Relaxed structures: HgTeWO6

Films of HgTeWO6 with (100) faces were cut to different thicknesses. Each has the bulk's composition, and bare surfaces. Indices refer to the conventional cell of the ordered crystal (P-421m). The in-plane lattice was held at the bulk's, and all atoms relaxed.

The (100) surface of HgTeWO6 (P-421m), 5.3 Å film, relaxed in PBE (VASP):
18
Lattice="5.3596 0 0 0 9.5447 0 0 0 17.9826" pbc="T T F"
O 0.349 9.401 6.083
O 4.465 6.758 6.301
Hg 3.916 4.942 7.196
W 0.011 8.089 7.177
O 3.619 2.886 7.34
O 1.609 7.448 7.921
Te 5.133 2.118 8.228
O 0.653 3.724 8.519
O 4.363 8.752 8.481
O 1.683 0.792 9.502
O 3.333 5.821 9.464
Te 2.453 7.427 9.755
O 4.289 2.097 10.062
O 0.939 6.658 10.643
W 2.691 1.456 10.805
Hg 1.236 4.603 10.786
O 1.786 2.787 11.681
O 3.028 0.144 11.899

The (100) surface of HgTeWO6 (P-421m), 8.0 Å film, relaxed in PBE (VASP):
27
Lattice="5.3596 0 0 0 9.5447 0 0 0 20.6382" pbc="T T F"
O 0.82 9.239 6.447
O 4.607 6.865 6.544
O 3.676 3.491 6.602
Hg 2.955 5.378 7.366
Te 4.826 2.338 7.538
W 0.201 8.011 7.535
O 0.717 3.491 8.322
O 1.611 6.953 8.381
O 4.444 8.845 8.645
O 1.715 0.283 9.286
O 3.787 2.383 9.261
O 3.858 5.933 9.506
W 2.68 1.297 10.319
Hg 0 4.454 10.319
Te 2.68 7.186 10.319
O 1.501 5.933 11.132
O 3.645 0.283 11.353
O 1.572 2.383 11.377
O 0.916 8.845 11.993
O 4.643 3.491 12.317
O 3.748 6.953 12.257
Te 0.533 2.338 13.1
W 5.159 8.011 13.103
Hg 2.404 5.378 13.272
O 1.683 3.491 14.036
O 0.753 6.865 14.095
O 4.54 9.239 14.192

The (100) surface of HgTeWO6 (P-421m), 10.6 Å film, relaxed in PBE (VASP):
36
Lattice="5.3596 0 0 0 9.5447 0 0 0 23.2938" pbc="T T F"
O 3.942 3.057 6.622
O 0.437 9.033 6.563
O 4.437 6.48 6.665
Hg 2.932 4.887 7.401
W 5.353 7.707 7.61
Te 5.288 2.326 7.695
O 0.916 3.902 8.164
O 1.503 6.953 8.461
O 4.297 8.37 8.906
O 1.951 1.105 9.211
O 4.329 2.556 9.414
O 3.481 5.581 9.577
Te 2.734 7.206 10.215
Hg 0.151 4.679 10.293
W 2.859 1.859 10.515
O 1.461 2.727 11.425
O 1.408 6.21 11.371
O 3.436 0.538 11.484
O 0.756 9.007 11.809
O 4.088 3.335 11.922
O 4.141 6.817 11.869
W 0.179 7.686 12.779
Hg 2.831 4.866 13.001
Te 0.054 2.338 13.078
O 0.802 3.963 13.717
O 1.649 6.989 13.88
O 4.631 8.44 14.082
O 1.617 1.174 14.388
O 4.183 2.591 14.833
O 3.596 5.643 15.13
Te 2.609 7.219 15.599
W 2.673 1.838 15.684
Hg 0.252 4.657 15.893
O 1.757 3.065 16.628
O 3.117 0.512 16.731
O 1.262 6.488 16.671
